Crystal record: SrMg2Pb2 (I4/mmm)

SrMg2Pb2 was modelled from SrIr2In2 (I4/mmm) by replacing Ir by Mg, then replacing In by Pb.

Method
Our DFT code relaxed the cell in PBEsol, with our DFT code's soft PAW datasets, plane waves to 420 eV, Gaussian smearing of 0.1 eV. A copy was also relaxed with the hybrid HSE06 (our DFT code), the machine-learned potential PET-MAD-S 1.6 and r2SCAN (VASP).

Computing times, on virtual CPUs of a shared Intel Xeon server
Method | k-points | One run
PBEsol (our DFT code) | 9×9×9 | 79 s on 1 CPU
r2SCAN (VASP) | 9×9×9 | not given
HSE06 (our DFT code) | 7×7×7 | 46 s on 6 CPUs
HISS (our DFT code) | 7×7×7 | 49 s on 6 CPUs
PET-MAD-S 1.6 | n/a | under 1 s on 1 CPU
One run is the wall time to compute the 5-atom cell from scratch, at fixed geometry with those k-points, plus any analysis of its bands, orbitals and charges, which differs between methods.

PBEsol: This metal's shear constants change too much with the k-mesh or smearing to give. HSE06 tends to make a metal's bands too wide and its moments too large, so a GGA is often nearer to measurement. The density of states is a broadened average over interpolated bands, and can be 20% or more from the value at the Fermi level itself.

Properties
Property | Method and value
Formation energy (eV/atom) | PBEsol gives −0.226, HSE06 gives −0.256, PET-MAD-S 1.6 gives −0.287, r2SCAN gives −0.286
Volume per atom (Å³) | PBEsol gives 29.97, HSE06 gives 30.81, PET-MAD-S 1.6 gives 30.89, r2SCAN gives 30.60
Bulk modulus (GPa) | PBEsol gives 33, HSE06 gives 32, PET-MAD-S 1.6 gives 33, r2SCAN gives 33
Density of states at E_F (states/eV per atom) | PBEsol gives 0.44, HSE06 gives 0.38, r2SCAN gives 0.40
Highest phonon at Γ (cm⁻¹) | PBEsol gives 291, HSE06 gives 278, PET-MAD-S 1.6 gives 279, r2SCAN gives 283

It has no band gap in PBEsol. It has none in HSE06 or HISS either. With 12×12×12 k-points in place of 9×9×9, PBEsol gives a density of states at E_F of 0.39 states/eV per atom.

Stability
At 0 K, PBEsol finds no imaginary vibration at the zone centre.

Structure
The crystal is tetragonal, I4/mmm (No. 139), with a = 5.016 Å, c = 11.912 Å. Its sites are Sr 2a (0, 0, 0); Pb 4d (0, 1/2, 1/4); Mg 4e (0, 0, 0.3818).